Sm2Co12Ni9B6 (Fm-3m)

The starting structure is that of Hf2Ni21B6 (Fm-3m), with Hf replaced by Sm, and the Ni on one of its sites replaced by Co.

VASP relaxed the atoms and the lattice in PBE, with PBE PAW potentials (B, Co, Ni_pv, Sm_3), a 520 eV cutoff, Gaussian smearing of 0.1 eV and 4×4×4 k-points along the computed cell's own vectors. The spins are collinear and spin–orbit coupling is left out, so no moment has an orbital part. An atom's moment is the part within a sphere round it, so the atoms' moments needn't add up to the cell's. In a test, such moments on V to Ni lay typically 0.2 to 0.4 μB from measured ordered moments. In a test, a search of spin orders like the one below ended with antiparallel spins for three in four known antiferromagnets, and with parallel ones for seven in eight ferromagnets.

Computing times, on virtual CPUs of a shared server
Method | k-points | Work | Runs | Total CPU time
PBE (VASP) | 4×4×4 | 1 cell of 29 atoms, relaxed | 4 | 8 h
A total includes any relaxation, mostly from another method's geometry, and further runs for band edges, spin states, other properties or references, whose cells and meshes can differ.

The 4f electrons of Sm are frozen in the core, as in Sm³⁺, so no computed moment includes theirs. By Hund's rules the free ion has 0.71 μB, from spin and orbit together, and a crystal's field can lower that. The PBE formation energy is against the pure elements, each relaxed by the same method, and has no fitted corrections. In a test on known compounds, such values lay typically 0.05 eV per atom from measured enthalpies, and over 0.18 in one case of ten. It doesn't show whether the crystal is stable against other compounds.

Net spin moment of the 29-atom cell, without the 4f electrons of Sm: PBE gives 14.89 μB
Formation energy: PBE gives −0.228 eV/atom
Volume: PBE gives 10.57 Å³ per atom

In PBE the state given has parallel spins, and no gap or one of under 0.1 eV. Its spins started with sizes of 2.5 μB on Co and 1.5 μB on Ni. The crystal was first relaxed from a start with parallel spins, and two other patterns of signs were then tried at that geometry. The first state is the one given. The nearest other had antiparallel spins that cancel, and lay 60 meV per atom of Co or Ni above it. An order that wasn't tried may lie lower. The relaxation kept the symmetry of the atoms and their starting spins. Any distortions of under 0.02 Å were then averaged out.

The crystal is cubic, Fm-3m (No. 225), with a = 10.702 Å. These and the sites are of the conventional cell, and the computed one has 29 atoms.

Element | Site | Position | Spin moment in PBE, without the 4f electrons of Sm (μB)
B | 24e | 0, 0, 0.2699 | −0.04
Co | 48h | 0, 0.1679, 0.1679 | 1.24
Ni | 4a | 0, 0, 0 | 0.50
Ni | 32f | 0.1115, 0.1115, 0.3885 | 0.06
Sm | 8c | 1/4, 1/4, 1/4 | −0.11